Relaxed structures: SnSi3O8

A uniaxial stress strained SnSi3O8 along [001]. Positive strain is tensile. Indices refer to the conventional cell of the ordered crystal (Pmm2). On the tetragonal axes of the simpler crystal in which Sn and Si aren't told apart, [001] is of the type <001>. The atoms and the rest of the lattice relaxed, so that the only stress is the imposed one.

SnSi3O8 (Pmm2), -2% uniaxial strain along [001], relaxed in PBE:
{"group": "Pmm2", "cell": {"a": 6.26, "b": 6.274, "c": 5.57}, "sites": [["O", "2e", 0.1989, 0, 0.2516], ["O", "2e", 0.2079, 0, 0.6977], ["O", "2f", 0.3144, 0.5, 0.72], ["O", "2f", 0.3244, 0.5, 0.22], ["O", "2g", 0, 0.2982, 0.5008], ["O", "2g", 0, 0.3145, 0.9404], ["O", "2h", 0.5, 0.1857, 0.9732], ["O", "2h", 0.5, 0.1926, 0.4706], ["Si", "1a", 0, 0, 0.4813], ["Si", "1b", 0, 0.5, 0.7176], ["Si", "1c", 0.5, 0, 0.2297], ["Si", "1c", 0.5, 0, 0.7156], ["Si", "1d", 0.5, 0.5, 0.4738], ["Si", "1d", 0.5, 0.5, 0.9669], ["Sn", "1a", 0, 0, 0.9706], ["Sn", "1b", 0, 0.5, 0.226]]}

SnSi3O8 (Pmm2), -1% uniaxial strain along [001], relaxed in PBE:
{"group": "Pmm2", "cell": {"a": 6.238, "b": 6.25, "c": 5.626}, "sites": [["O", "2e", 0.1991, 0, 0.2515], ["O", "2e", 0.2082, 0, 0.6978], ["O", "2f", 0.3138, 0.5, 0.7199], ["O", "2f", 0.3242, 0.5, 0.2201], ["O", "2g", 0, 0.298, 0.5008], ["O", "2g", 0, 0.3148, 0.9404], ["O", "2h", 0.5, 0.1865, 0.9732], ["O", "2h", 0.5, 0.1934, 0.4705], ["Si", "1a", 0, 0, 0.4816], ["Si", "1b", 0, 0.5, 0.7176], ["Si", "1c", 0.5, 0, 0.2301], ["Si", "1c", 0.5, 0, 0.7153], ["Si", "1d", 0.5, 0.5, 0.474], ["Si", "1d", 0.5, 0.5, 0.9668], ["Sn", "1a", 0, 0, 0.9705], ["Sn", "1b", 0, 0.5, 0.2261]]}

SnSi3O8 (Pmm2), +1% uniaxial strain along [001], relaxed in PBE:
{"group": "Pmm2", "cell": {"a": 6.195, "b": 6.204, "c": 5.74}, "sites": [["O", "2e", 0.1995, 0, 0.2511], ["O", "2e", 0.2089, 0, 0.6981], ["O", "2f", 0.3126, 0.5, 0.7196], ["O", "2f", 0.3239, 0.5, 0.2201], ["O", "2g", 0, 0.2976, 0.5006], ["O", "2g", 0, 0.3153, 0.9406], ["O", "2h", 0.5, 0.1881, 0.9731], ["O", "2h", 0.5, 0.1948, 0.4704], ["Si", "1a", 0, 0, 0.4822], ["Si", "1b", 0, 0.5, 0.7175], ["Si", "1c", 0.5, 0, 0.2311], ["Si", "1c", 0.5, 0, 0.7147], ["Si", "1d", 0.5, 0.5, 0.4743], ["Si", "1d", 0.5, 0.5, 0.9665], ["Sn", "1a", 0, 0, 0.9704], ["Sn", "1b", 0, 0.5, 0.2262]]}

SnSi3O8 (Pmm2), +2% uniaxial strain along [001], relaxed in PBE:
{"group": "Pmm2", "cell": {"a": 6.174, "b": 6.182, "c": 5.797}, "sites": [["O", "2e", 0.1998, 0, 0.251], ["O", "2e", 0.2092, 0, 0.6982], ["O", "2f", 0.312, 0.5, 0.7195], ["O", "2f", 0.3237, 0.5, 0.2202], ["O", "2g", 0, 0.2974, 0.5006], ["O", "2g", 0, 0.3156, 0.9406], ["O", "2h", 0.5, 0.189, 0.9731], ["O", "2h", 0.5, 0.1956, 0.4703], ["Si", "1a", 0, 0, 0.4826], ["Si", "1b", 0, 0.5, 0.7174], ["Si", "1c", 0.5, 0, 0.2316], ["Si", "1c", 0.5, 0, 0.7143], ["Si", "1d", 0.5, 0.5, 0.4745], ["Si", "1d", 0.5, 0.5, 0.9663], ["Sn", "1a", 0, 0, 0.9703], ["Sn", "1b", 0, 0.5, 0.2263]]}

SnSi3O8 (Pmm2), +2% uniaxial strain along [001], other dimensions held, relaxed in PBE:
{"group": "Pmm2", "cell": {"a": 6.216, "b": 6.227, "c": 5.797}, "sites": [["O", "2e", 0.199, 0, 0.2509], ["O", "2e", 0.2085, 0, 0.698], ["O", "2f", 0.3129, 0.5, 0.7196], ["O", "2f", 0.324, 0.5, 0.2203], ["O", "2g", 0, 0.2983, 0.5006], ["O", "2g", 0, 0.3157, 0.9407], ["O", "2h", 0.5, 0.188, 0.9731], ["O", "2h", 0.5, 0.1945, 0.4703], ["Si", "1a", 0, 0, 0.4823], ["Si", "1b", 0, 0.5, 0.7176], ["Si", "1c", 0.5, 0, 0.2315], ["Si", "1c", 0.5, 0, 0.7143], ["Si", "1d", 0.5, 0.5, 0.4745], ["Si", "1d", 0.5, 0.5, 0.9665], ["Sn", "1a", 0, 0, 0.9701], ["Sn", "1b", 0, 0.5, 0.2262]]}
